Relaxed structures: CaO3

The outermost plane of O on both faces of a (010) film of CaO3 was replaced by S or Se. The film has 24 atoms in its cell. They relaxed, at the in-plane lattice that an earlier step gave it.

A (010) film of CaO3, about 9 Å thick, relaxed in PBEsol (GPAW):
24
Lattice="5.5943 0 0 0 5.6528 0 0 0 20.8327" pbc="T T F"
O 4.843 0.76 6.572
O 2.046 2.067 6.572
O 2.93 2.933 7.276
O 0.133 5.546 7.276
Ca 2.798 0.043 7.445
Ca 0.001 2.783 7.445
O 2.122 3.62 8.293
O 4.919 4.859 8.293
O 2.15 0.768 9.545
O 4.948 2.058 9.545
Ca 0.034 0 10.416
O 3.007 0 10.416
O 0.21 2.826 10.416
Ca 2.831 2.826 10.416
O 4.948 3.595 11.288
O 2.15 4.884 11.288
O 4.919 0.794 12.54
O 2.122 2.033 12.54
Ca 0.001 2.87 13.388
Ca 2.798 5.61 13.388
O 0.133 0.107 13.556
O 2.93 2.72 13.556
O 2.046 3.586 14.261
O 4.843 4.893 14.261

A (010) film of CaO3, about 9 Å thick, relaxed in r2SCAN (VASP):
24
Lattice="5.5943 0 0 0 5.6528 0 0 0 20.8327" pbc="T T F"
O 4.845 0.748 6.504
O 2.048 2.078 6.504
O 2.941 2.944 7.238
O 0.144 5.535 7.238
Ca 2.788 0.035 7.393
Ca 5.585 2.792 7.393
O 2.118 3.608 8.274
O 4.916 4.871 8.274
O 2.149 0.759 9.522
O 4.946 2.068 9.522
Ca 0.03 0 10.416
O 3.016 0 10.416
O 0.219 2.826 10.416
Ca 2.827 2.826 10.416
O 4.946 3.585 11.311
O 2.149 4.894 11.311
O 4.916 0.782 12.558
O 2.118 2.045 12.558
Ca 5.585 2.861 13.44
Ca 2.788 5.618 13.44
O 0.144 0.118 13.595
O 2.941 2.709 13.595
O 2.048 3.575 14.329
O 4.845 4.904 14.329

A (010) film of CaO3, about 9 Å thick, relaxed in LDA (SIESTA):
24
Lattice="5.5943 0 0 0 5.6528 0 0 0 20.8327" pbc="T T F"
O 4.848 0.785 6.701
O 2.051 2.042 6.701
O 2.932 2.915 7.401
O 0.135 5.564 7.401
Ca 2.815 0.042 7.541
Ca 0.018 2.784 7.541
O 2.1 3.65 8.371
O 4.898 4.829 8.371
O 2.14 0.799 9.573
O 4.937 2.028 9.573
Ca 0.055 0 10.416
O 3.004 0 10.416
O 0.206 2.826 10.416
Ca 2.852 2.826 10.416
O 4.937 3.625 11.259
O 2.14 4.854 11.259
O 4.898 0.824 12.462
O 2.1 2.003 12.462
Ca 0.018 2.869 13.292
Ca 2.815 5.611 13.292
O 0.135 0.089 13.432
O 2.932 2.738 13.432
O 2.051 3.611 14.132
O 4.848 4.868 14.132

A (010) film of CaO3, about 9 Å thick, with S for the outermost O, relaxed in PBEsol (GPAW):
24
Lattice="5.5943 0 0 0 5.6528 0 0 0 20.6895" pbc="T T F"
S 4.876 0.554 5.896
S 2.078 2.273 5.896
O 2.996 3.129 7.099
O 0.199 5.351 7.099
Ca 5.448 2.951 7.355
Ca 2.651 5.529 7.355
O 2.094 3.48 8.24
O 4.891 4.999 8.24
O 2.19 0.759 9.465
O 4.987 2.068 9.465
Ca 0.071 0 10.345
O 3.045 0 10.345
O 0.248 2.826 10.345
Ca 2.868 2.826 10.345
O 4.987 3.585 11.225
O 2.19 4.894 11.225
O 4.891 0.654 12.45
O 2.094 2.173 12.45
Ca 2.651 0.124 13.334
Ca 5.448 2.702 13.334
O 0.199 0.302 13.591
O 2.996 2.524 13.591
S 2.078 3.38 14.793
S 4.876 5.099 14.793

A (010) film of CaO3, about 9 Å thick, with S for the outermost O, relaxed in r2SCAN (VASP):
24
Lattice="5.5943 0 0 0 5.6528 0 0 0 20.6895" pbc="T T F"
S 4.898 0.495 5.831
S 2.101 2.332 5.831
O 3.003 3.127 7.064
O 0.206 5.353 7.064
Ca 5.441 2.943 7.304
Ca 2.644 5.537 7.304
O 2.084 3.475 8.219
O 4.881 5.005 8.219
O 2.182 0.75 9.442
O 4.979 2.076 9.442
Ca 0.06 0 10.345
O 3.048 0 10.345
O 0.251 2.826 10.345
Ca 2.857 2.826 10.345
O 4.979 3.576 11.247
O 2.182 4.903 11.247
O 4.881 0.648 12.47
O 2.084 2.178 12.47
Ca 2.644 0.116 13.385
Ca 5.441 2.71 13.385
O 0.206 0.3 13.625
O 3.003 2.526 13.625
S 2.101 3.321 14.858
S 4.898 5.158 14.858

A (010) film of CaO3, about 9 Å thick, with S for the outermost O, relaxed in LDA (SIESTA):
24
Lattice="5.5943 0 0 0 5.6528 0 0 0 20.6895" pbc="T T F"
S 4.87 0.579 6.01
S 2.073 2.247 6.01
O 2.99 3.125 7.216
O 0.193 5.354 7.216
Ca 5.447 2.962 7.439
Ca 2.65 5.517 7.439
O 2.058 3.502 8.328
O 4.855 4.977 8.328
O 2.206 0.788 9.49
O 5.003 2.038 9.49
Ca 0.117 0 10.345
O 3.066 0 10.345
O 0.269 2.826 10.345
Ca 2.914 2.826 10.345
O 5.003 3.615 11.2
O 2.206 4.865 11.2
O 4.855 0.676 12.362
O 2.058 2.151 12.362
Ca 2.65 0.136 13.251
Ca 5.447 2.691 13.251
O 0.193 0.299 13.474
O 2.99 2.528 13.474
S 2.073 3.406 14.68
S 4.87 5.073 14.68

A (010) film of CaO3, about 9 Å thick, with Se for the outermost O, relaxed in PBEsol (GPAW):
24
Lattice="5.5943 0 0 0 5.6528 0 0 0 20.6895" pbc="T T F"
Se 4.803 0.63 5.703
Se 2.006 2.197 5.703
O 3.035 3.126 7.086
O 0.238 5.353 7.086
Ca 5.447 2.992 7.382
Ca 2.65 5.488 7.382
O 2.124 3.419 8.204
O 4.921 5.06 8.204
O 2.192 0.761 9.47
O 4.989 2.065 9.47
Ca 0.07 0 10.345
O 3.05 0 10.345
O 0.253 2.826 10.345
Ca 2.867 2.826 10.345
O 4.989 3.588 11.22
O 2.192 4.892 11.22
O 4.921 0.593 12.485
O 2.124 2.234 12.485
Ca 2.65 0.165 13.308
Ca 5.447 2.661 13.308
O 0.238 0.3 13.604
O 3.035 2.526 13.604
Se 2.006 3.456 14.987
Se 4.803 5.023 14.987

A (010) film of CaO3, about 9 Å thick, with Se for the outermost O, relaxed in r2SCAN (VASP):
24
Lattice="5.5943 0 0 0 5.6528 0 0 0 20.6895" pbc="T T F"
Se 4.828 0.539 5.641
Se 2.031 2.288 5.641
O 3.037 3.143 7.045
O 0.24 5.336 7.045
Ca 5.435 2.97 7.33
Ca 2.638 5.509 7.33
O 2.116 3.42 8.187
O 4.913 5.059 8.187
O 2.187 0.754 9.45
O 4.984 2.072 9.45
Ca 0.063 0 10.345
O 3.055 0 10.345
O 0.258 2.826 10.345
Ca 2.86 2.826 10.345
O 4.984 3.581 11.24
O 2.187 4.898 11.24
O 4.913 0.594 12.502
O 2.116 2.232 12.502
Ca 2.638 0.144 13.36
Ca 5.435 2.683 13.36
O 0.24 0.317 13.644
O 3.037 2.51 13.644
Se 2.031 3.365 15.049
Se 4.828 5.114 15.049

A (010) film of CaO3, about 9 Å thick, with Se for the outermost O, relaxed in LDA (SIESTA):
24
Lattice="5.5943 0 0 0 5.6528 0 0 0 20.6895" pbc="T T F"
Se 4.776 0.692 5.79
Se 1.979 2.134 5.79
O 3.039 3.113 7.22
O 0.242 5.366 7.22
Ca 5.456 3.011 7.473
Ca 2.659 5.468 7.473
O 2.091 3.432 8.29
O 4.889 5.047 8.29
O 2.208 0.789 9.494
O 5.005 2.037 9.494
Ca 0.113 0 10.345
O 3.071 0 10.345
O 0.274 2.826 10.345
Ca 2.91 2.826 10.345
O 5.005 3.616 11.196
O 2.208 4.863 11.196
O 4.889 0.605 12.4
O 2.091 2.221 12.4
Ca 2.659 0.184 13.217
Ca 5.456 2.642 13.217
O 0.242 0.287 13.47
O 3.039 2.54 13.47
Se 1.979 3.518 14.9
Se 4.776 4.961 14.9
